Monoclinic AlInB8P6Sb4 from first principles

AlInB8P6Sb4 was built from InB4P3As2 (R3m; itself made from BP by substitution) by replacing As by Sb, then replacing 50% of the In by Al in an ordered pattern.

r2SCAN+rVV10: meta-GGA DFT (VASP), gave the structure
HSE06: hybrid DFT (VASP), at the r2SCAN+rVV10 geometry

Computing times, on virtual CPUs of a shared Intel Xeon server
Method | k-points | One run
r2SCAN+rVV10 (VASP) | 8×5×2 | not given
r2SCAN (GPAW) | 8×5×2 | 8.4 min on 8 CPUs
HSE06 (VASP) | 8×6×2 | not given
HSE12s (VASP) | 5×3×1 | not given
One run is the wall time to compute the 20-atom cell from scratch, at fixed geometry with those k-points, plus any analysis of its bands, orbitals and charges, which differs between methods. HSE06 (VASP) takes its exact exchange from every second k-point along each axis.

The HSE06 k-mesh misses a band edge, which was reached by a step of 0.22 eV along the r2SCAN+rVV10 bands. Spin-orbit coupling is left out of the properties listed below, though the crystal holds Sb. The formation energy's elemental references include orthorhombic P. Optical values are for the mean permittivity over polarisations, from direct transitions, broadened by 0.1 eV or more, and lack excitons, local fields and phonons. They have a k-mesh of their own (12×8×4), which can leave them a few per cent off. For HSE06 they come from the transitions of r2SCAN+rVV10, all moved by the difference between the direct gaps, which can jump by a few tenths of an eV where that gap changes its k-point or its bands. The onset of absorption is not the band gap. In tests on known crystals, it was typically 23% too low in PBEsol and 8% too low in r2SCAN, but 9% too high with the hybrid HSE06.

The crystal is monoclinic (Pm). Its primitive cell in fractional coordinates:
a, b, c = 3.563, 6.166, 14.975 Å; α, β, γ = 97.81°, 90°, 90°
B 0 0 0.0024
B 0.5 0.5008 0.001
B 0.5 0.8906 0.1758
B 0 0.3909 0.1738
B 0 0.2038 0.623
B 0.5 0.7121 0.6208
B 0.5 0.11 0.8306
B 0 0.6105 0.8282
P 0 0.0436 0.1344
P 0.5 0.5439 0.1325
P 0.5 0.9254 0.3088
P 0 0.4457 0.3052
P 0.5 0.1531 0.9607
P 0 0.6535 0.959
Sb 0 0.8542 0.5613
Sb 0.5 0.3584 0.572
Sb 0 0.2569 0.7751
Sb 0.5 0.7602 0.7731
Al 0 0.7906 0.3754
In 0.5 0.296 0.387

In r2SCAN+rVV10 it is unstable against its elements.

Property | Method and value
Band gap (eV) | r2SCAN+rVV10 gives 0.31, HSE06 gives 0.78
Formation energy (eV/atom) | r2SCAN+rVV10 gives 0.043
Volume per atom (Å³) | r2SCAN+rVV10 gives 16.30
Onset of strong absorption (10 per μm), in eV | r2SCAN+rVV10 gives 2.73, HSE06 gives 3.12

In r2SCAN+rVV10 the gap is indirect.